Computed properties of MgScZn4 (Pmmm)

This crystal was built from CaScZn4 (Pmmm) by replacing Ca by Mg.

We optimised the atoms and lattice with plane-wave PBEsol, keeping the symmetry. For comparison we relaxed it with the hybrid HSE06 and the machine-learned potential PET-OMat-S.

Computing times, on virtual CPUs of a shared AMD EPYC server
Method | k-points | One run
PBEsol | 11×8×5 | 30 s on 1 CPU
r2SCAN | 11×8×5 | 26 s on 1 CPU
HSE06 | 9×7×4 | 65 s on 2 CPUs
PET-OMat-S | n/a | under 1 s on 1 CPU
One run is the wall time to compute the 6-atom cell from scratch, at fixed geometry with those k-points, plus any analysis of its bands, orbitals and charges, which differs between methods.

A machine-learned potential finds that this structure, once disturbed, distorts and gains at least 7 meV per atom. HSE06 tends to make a metal's bands too wide and its moments too large, so a GGA is often nearer to measurement. The density of states is a broadened average over interpolated bands, and can be 20% or more from the value at the Fermi level itself.

The crystal is orthorhombic (Pmmm). Its primitive cell in extended XYZ format, in Å:
6
Lattice="-3.0446 0 0 0 -4.3299 0 0 0 7.4918" pbc="T T T"
Mg 0 0 0
Sc 0 -2.165 3.746
Zn -1.522 0 2.499
Zn -1.522 0 4.992
Zn -1.522 -2.165 1.25
Zn -1.522 -2.165 6.242

Formation energy (eV/atom): PBEsol gives −0.241, HSE06 gives −0.237, PET-OMat-S gives −0.241
Volume per atom (Å³): PBEsol gives 16.46, HSE06 gives 17.43, PET-OMat-S gives 17.39
Bulk modulus (GPa): PBEsol gives 75, HSE06 gives 68, PET-OMat-S gives 65
Density of states at E_F (states/eV per atom): PBEsol gives 0.45, HSE06 gives 0.32
Shear modulus (GPa): PBEsol gives 43, HSE06 gives 44, PET-OMat-S gives 39
Debye temperature from elasticity (K): PBEsol gives 363, HSE06 gives 370, PET-OMat-S gives 346

It has no band gap in PBEsol, and the states at the Fermi level are mainly Sc d and Zn p. It has none in HSE06 either.

At 0 K, PBEsol finds no imaginary vibration at the zone centre, though PET-OMat-S finds it unstable, with imaginary vibration in a supercell of 48 atoms (down to 36i cm⁻¹).